Relaxed structures: SnZnS2

In SnZnS2, every Zn atom was replaced by Mg, Cd or Hg. Each began in the structure of SnZnS2, and the atoms and the lattice relaxed within its symmetry.

SnMgS2 (P4/mmm), relaxed in rVV10:
{"group": "P4/mmm", "cell": {"a": 3.98, "c": 5.619}, "sites": [["Mg", "1c", 0.5, 0.5, 0], ["S", "1a", 0, 0, 0], ["S", "1d", 0.5, 0.5, 0.5], ["Sn", "1b", 0, 0, 0.5]]}

SnCdS2 (Pm), held on the lattice of SnZnS2, relaxed in rVV10:
{"group": "Pm", "cell": {"a": 4.437, "b": 3.938, "c": 6.111, "beta": 103.7}, "sites": [["Cd", "1b", 0.0058, 0.5, 0.1843], ["S", "1a", 0.3623, 0, 0.3071], ["S", "1b", 0.7729, 0.5, 0.7696], ["Sn", "1a", 0.359, 0, 0.739]]}
